Relaxed structures: CsRbCa2As2

In CsRbCa2As2, a fraction x of the Cs atoms was replaced by K. Every composition used one cell of 12 atoms with 2 of these sites, and the atoms and the lattice relaxed.

CsRbCa2As2 (P4mm), relaxed in PBEsol+D3(BJ) (Quantum ESPRESSO):
{"group": "P4mm", "cell": {"a": 5.009, "c": 7.857}, "sites": [["As", "1a", 0, 0, 0.4574], ["As", "1b", 0.5, 0.5, 0.8342], ["Ca", "2c", 0, 0.5, 0.6451], ["Cs", "1a", 0, 0, 0.0187], ["Rb", "1b", 0.5, 0.5, 0.273]]}

CsRbCa2As2 (P4mm), relaxed in r2SCAN+rVV10 (VASP):
{"group": "P4mm", "cell": {"a": 5.143, "c": 8.074}, "sites": [["As", "1a", 0, 0, 0.8278], ["As", "1b", 0.5, 0.5, 0.4635], ["Ca", "2c", 0, 0.5, 0.6449], ["Cs", "1b", 0.5, 0.5, 0.0194], ["Rb", "1a", 0, 0, 0.273]]}

CsKRb2Ca4As4 (I4mm), relaxed in PBEsol (VASP):
{"group": "I4mm", "cell": {"a": 7.225, "c": 15.717}, "sites": [["As", "2a", 0, 0, 0.226], ["As", "2a", 0, 0, 0.7337], ["As", "4b", 0, 0.5, 0.4157], ["Ca", "8c", 0.2493, 0.2493, 0.3228], ["Cs", "2a", 0, 0, 0.5112], ["K", "2a", 0, 0, 0.0071], ["Rb", "4b", 0, 0.5, 0.1364]]}

CsKRb2Ca4As4 (I4mm), relaxed in r2SCAN (VASP):
{"group": "I4mm", "cell": {"a": 7.293, "c": 15.922}, "sites": [["As", "2a", 0, 0, 0.2264], ["As", "2a", 0, 0, 0.735], ["As", "4b", 0, 0.5, 0.4148], ["Ca", "8c", 0.2493, 0.2493, 0.3228], ["Cs", "2a", 0, 0, 0.5122], ["K", "2a", 0, 0, 0.0069], ["Rb", "4b", 0, 0.5, 0.136]]}

CsKRb2Ca4As4 (I4mm), relaxed in PBEsol+D3(BJ) (Quantum ESPRESSO):
{"group": "I4mm", "cell": {"a": 7.061, "c": 15.428}, "sites": [["As", "2a", 0, 0, 0.2224], ["As", "2a", 0, 0, 0.731], ["As", "4b", 0, 0.5, 0.4187], ["Ca", "8c", 0.2489, 0.2489, 0.3229], ["Cs", "2a", 0, 0, 0.5114], ["K", "2a", 0, 0, 0.0069], ["Rb", "4b", 0, 0.5, 0.1364]]}

CsKRb2Ca4As4 (I4mm), relaxed in r2SCAN+rVV10 (VASP):
{"group": "I4mm", "cell": {"a": 7.251, "c": 15.823}, "sites": [["As", "2a", 0, 0, 0.2253], ["As", "2a", 0, 0, 0.7342], ["As", "4b", 0, 0.5, 0.4158], ["Ca", "8c", 0.2492, 0.2492, 0.3228], ["Cs", "2a", 0, 0, 0.5122], ["K", "2a", 0, 0, 0.007], ["Rb", "4b", 0, 0.5, 0.136]]}

KRbCa2As2 (P4mm), relaxed in HSE06 (VASP):
{"group": "P4mm", "cell": {"a": 5.138, "c": 7.837}, "sites": [["As", "1a", 0, 0, 0.8334], ["As", "1b", 0.5, 0.5, 0.4558], ["Ca", "2c", 0, 0.5, 0.6459], ["K", "1b", 0.5, 0.5, 0.0213], ["Rb", "1a", 0, 0, 0.2712]]}

KRbCa2As2 (P4mm), relaxed in PBEsol (VASP):
{"group": "P4mm", "cell": {"a": 5.09, "c": 7.73}, "sites": [["As", "1a", 0, 0, 0.8341], ["As", "1b", 0.5, 0.5, 0.455], ["Ca", "2c", 0, 0.5, 0.6459], ["K", "1b", 0.5, 0.5, 0.0204], ["Rb", "1a", 0, 0, 0.2722]]}

KRbCa2As2 (P4mm), relaxed in PBEsol+D3(BJ) (Quantum ESPRESSO):
{"group": "P4mm", "cell": {"a": 4.97, "c": 7.599}, "sites": [["As", "1a", 0, 0, 0.8406], ["As", "1b", 0.5, 0.5, 0.4484], ["Ca", "2c", 0, 0.5, 0.6458], ["K", "1b", 0.5, 0.5, 0.0195], ["Rb", "1a", 0, 0, 0.2735]]}
